Relaxed structures: NbWS4

In NbWS4, every Nb atom was replaced by V, Zr, Sn or Ta. Each began in the structure of NbWS4, and the atoms and the lattice relaxed within its symmetry.

NbWS4 (Amm2), relaxed in rVV10 (our DFT code):
{"group": "Amm2", "cell": {"a": 12.365, "b": 3.303, "c": 5.69}, "sites": [["Nb", "2a", 0, 0, 0.998], ["S", "4c", 0.1294, 0, 0.3323], ["S", "4c", 0.3743, 0, 0.8345], ["W", "2b", 0.5, 0, 0.5008]]}

NbWS4 (Amm2), relaxed in BEEF-vdW (VASP):
{"group": "Amm2", "cell": {"a": 13.151, "b": 3.274, "c": 5.658}, "sites": [["Nb", "2a", 0, 0, 0.9989], ["S", "4c", 0.1209, 0, 0.3326], ["S", "4c", 0.3825, 0, 0.8339], ["W", "2b", 0.5, 0, 0.5004]]}

NbWS4 (Amm2), relaxed in vdW-DF-cx (SIESTA):
{"group": "Amm2", "cell": {"a": 12.169, "b": 3.25, "c": 5.594}, "sites": [["Nb", "2a", 0, 0, 0.0017], ["S", "4c", 0.1315, 0, 0.3361], ["S", "4c", 0.3722, 0, 0.8307], ["W", "2b", 0.5, 0, 0.4969]]}

VWS4 (Amm2), spin-polarized, relaxed in rVV10 (our DFT code):
{"group": "Amm2", "cell": {"a": 12.333, "b": 3.222, "c": 5.557}, "sites": [["S", "4c", 0.121, 0, 0.3299], ["S", "4c", 0.3718, 0, 0.8367], ["V", "2a", 0, 0, 0.9961], ["W", "2b", 0.5, 0, 0.5031]]}

VWS4 (Amm2), spin-polarized, relaxed in BEEF-vdW (VASP):
{"group": "Amm2", "cell": {"a": 13.185, "b": 3.196, "c": 5.527}, "sites": [["S", "4c", 0.1129, 0, 0.3376], ["S", "4c", 0.3808, 0, 0.8288], ["V", "2a", 0, 0, 0.0041], ["W", "2b", 0.5, 0, 0.4954]]}

VWS4 (Amm2), spin-polarized, relaxed in vdW-DF-cx (SIESTA):
{"group": "Amm2", "cell": {"a": 12.065, "b": 3.171, "c": 5.461}, "sites": [["S", "4c", 0.1235, 0, 0.3282], ["S", "4c", 0.3688, 0, 0.8384], ["V", "2a", 0, 0, 0.9944], ["W", "2b", 0.5, 0, 0.5047]]}

ZrWS4 (P-6m2), relaxed in r2SCAN+D3(BJ) (our DFT code):
{"group": "P-6m2", "cell": {"a": 3.353, "c": 12.216}, "sites": [["S", "2h", "1/3", "2/3", 0.1327], ["S", "2i", "2/3", "1/3", 0.3772], ["W", "1d", "1/3", "2/3", 0.5], ["Zr", "1a", 0, 0, 0]]}

ZrWS4 (P-6m2), relaxed in rVV10 (our DFT code):
{"group": "P-6m2", "cell": {"a": 3.398, "c": 12.237}, "sites": [["S", "2h", "1/3", "2/3", 0.1339], ["S", "2i", "2/3", "1/3", 0.3755], ["W", "1d", "1/3", "2/3", 0.5], ["Zr", "1a", 0, 0, 0]]}

ZrWS4 (started in P-6m2), relaxed in BEEF-vdW (VASP):
{"group": "Amm2", "cell": {"a": 13.088, "b": 3.379, "c": 5.853}, "sites": [["S", "4c", 0.1245, 0, 0.4166], ["S", "4c", 0.3844, 0, 0.7497], ["W", "2b", 0.5, 0, 0.4163], ["Zr", "2a", 0, 0, 0.0833]]}

ZrWS4 (started in P-6m2), relaxed in HSE06+D3(BJ) (our DFT code):
{"group": "Amm2", "cell": {"a": 11.77, "b": 3.302, "c": 5.722}, "sites": [["S", "4c", 0.1375, 0, 0.4166], ["S", "4c", 0.3726, 0, 0.7497], ["W", "2b", 0.5, 0, 0.4164], ["Zr", "2a", 0, 0, 0.0834]]}

ZrWS4 (started in P-6m2), relaxed in vdW-DF-cx (SIESTA):
{"group": "Amm2", "cell": {"a": 12.004, "b": 3.343, "c": 5.79}, "sites": [["S", "4c", 0.1365, 0, 0.4164], ["S", "4c", 0.3732, 0, 0.75], ["W", "2b", 0.5, 0, 0.4166], ["Zr", "2a", 0, 0, 0.083]]}

SnWS4 (P-6m2), relaxed in r2SCAN+D3(BJ) (our DFT code):
{"group": "P-6m2", "cell": {"a": 3.368, "c": 12.335}, "sites": [["S", "2g", 0, 0, 0.1318], ["S", "2i", "2/3", "1/3", 0.3786], ["Sn", "1e", "2/3", "1/3", 0], ["W", "1d", "1/3", "2/3", 0.5]]}

SnWS4 (P-6m2), relaxed in rVV10 (our DFT code):
{"group": "P-6m2", "cell": {"a": 3.43, "c": 12.256}, "sites": [["S", "2g", 0, 0, 0.1355], ["S", "2i", "2/3", "1/3", 0.3764], ["Sn", "1e", "2/3", "1/3", 0], ["W", "1d", "1/3", "2/3", 0.5]]}

SnWS4 (started in P-6m2), relaxed in BEEF-vdW (VASP):
{"group": "Amm2", "cell": {"a": 13.263, "b": 3.404, "c": 5.897}, "sites": [["S", "4c", 0.1241, 0, 0.25], ["S", "4c", 0.3863, 0, 0.9163], ["Sn", "2a", 0, 0, 0.9167], ["W", "2b", 0.5, 0, 0.583]]}

SnWS4 (P-6m2), relaxed in HSE06+D3(BJ) (our DFT code):
{"group": "P-6m2", "cell": {"a": 3.324, "c": 11.87}, "sites": [["S", "2g", 0, 0, 0.1361], ["S", "2i", "2/3", "1/3", 0.3741], ["Sn", "1e", "2/3", "1/3", 0], ["W", "1d", "1/3", "2/3", 0.5]]}

SnWS4 (started in P-6m2), relaxed in vdW-DF-cx (SIESTA):
{"group": "Amm2", "cell": {"a": 12.075, "b": 3.385, "c": 5.864}, "sites": [["S", "4c", 0.1385, 0, 0.25], ["S", "4c", 0.3749, 0, 0.9163], ["Sn", "2a", 0, 0, 0.9167], ["W", "2b", 0.5, 0, 0.583]]}

TaWS4 (P-6m2), relaxed in r2SCAN+D3(BJ) (our DFT code) (doubtful):
{"group": "P-6m2", "cell": {"a": 3.246, "c": 12.193}, "sites": [["S", "2g", 0, 0, 0.1291], ["S", "2i", "2/3", "1/3", 0.3745], ["Ta", "1e", "2/3", "1/3", 0], ["W", "1d", "1/3", "2/3", 0.5]]}

TaWS4 (P-6m2), relaxed in rVV10 (our DFT code):
{"group": "P-6m2", "cell": {"a": 3.292, "c": 12.257}, "sites": [["S", "2g", 0, 0, 0.1303], ["S", "2i", "2/3", "1/3", 0.3732], ["Ta", "1e", "2/3", "1/3", 0], ["W", "1d", "1/3", "2/3", 0.5]]}

TaWS4 (started in P-6m2), relaxed in BEEF-vdW (VASP):
{"group": "Amm2", "cell": {"a": 13.099, "b": 3.269, "c": 5.663}, "sites": [["S", "4c", 0.1213, 0, 0.2496], ["S", "4c", 0.382, 0, 0.9167], ["Ta", "2a", 0, 0, 0.9163], ["W", "2b", 0.5, 0, 0.5834]]}

TaWS4 (started in P-6m2), relaxed in HSE06+D3(BJ) (our DFT code):
{"group": "Amm2", "cell": {"a": 11.698, "b": 3.201, "c": 5.544}, "sites": [["S", "4c", 0.1347, 0, 0.2501], ["S", "4c", 0.3694, 0, 0.9163], ["Ta", "2a", 0, 0, 0.9167], ["W", "2b", 0.5, 0, 0.5829]]}

TaWS4 (P-6m2), relaxed in vdW-DF-cx (SIESTA):
{"group": "P-6m2", "cell": {"a": 3.239, "c": 12.012}, "sites": [["S", "2g", 0, 0, 0.1327], ["S", "2i", "2/3", "1/3", 0.3706], ["Ta", "1e", "2/3", "1/3", 0], ["W", "1d", "1/3", "2/3", 0.5]]}

VWS4 (Amm2), held on the lattice of NbWS4, spin-polarized, relaxed in r2SCAN+D3(BJ) (our DFT code):
{"group": "Amm2", "cell": {"a": 12.301, "b": 3.258, "c": 5.613}, "sites": [["S", "4c", 0.1186, 0, 0.3357], ["S", "4c", 0.3754, 0, 0.8309], ["V", "2a", 0, 0, 0.002], ["W", "2b", 0.5, 0, 0.4972]]}

VWS4 (Amm2), held on the lattice of NbWS4, spin-polarized, relaxed in rVV10 (our DFT code):
{"group": "Amm2", "cell": {"a": 12.365, "b": 3.303, "c": 5.69}, "sites": [["S", "4c", 0.1194, 0, 0.3337], ["S", "4c", 0.3741, 0, 0.8329], ["V", "2a", 0, 0, 0], ["W", "2b", 0.5, 0, 0.4992]]}

VWS4 (Amm2), held on the lattice of NbWS4, spin-polarized, relaxed in BEEF-vdW (VASP):
{"group": "Amm2", "cell": {"a": 13.151, "b": 3.274, "c": 5.658}, "sites": [["S", "4c", 0.1119, 0, 0.3437], ["S", "4c", 0.3824, 0, 0.8227], ["V", "2a", 0, 0, 0.0102], ["W", "2b", 0.5, 0, 0.4892]]}

VWS4 (Amm2), held on the lattice of NbWS4, spin-polarized, relaxed in vdW-DF-cx (SIESTA):
{"group": "Amm2", "cell": {"a": 12.159, "b": 3.25, "c": 5.593}, "sites": [["S", "4c", 0.1212, 0, 0.3342], ["S", "4c", 0.3719, 0, 0.8324], ["V", "2a", 0, 0, 0.0004], ["W", "2b", 0.5, 0, 0.4987]]}
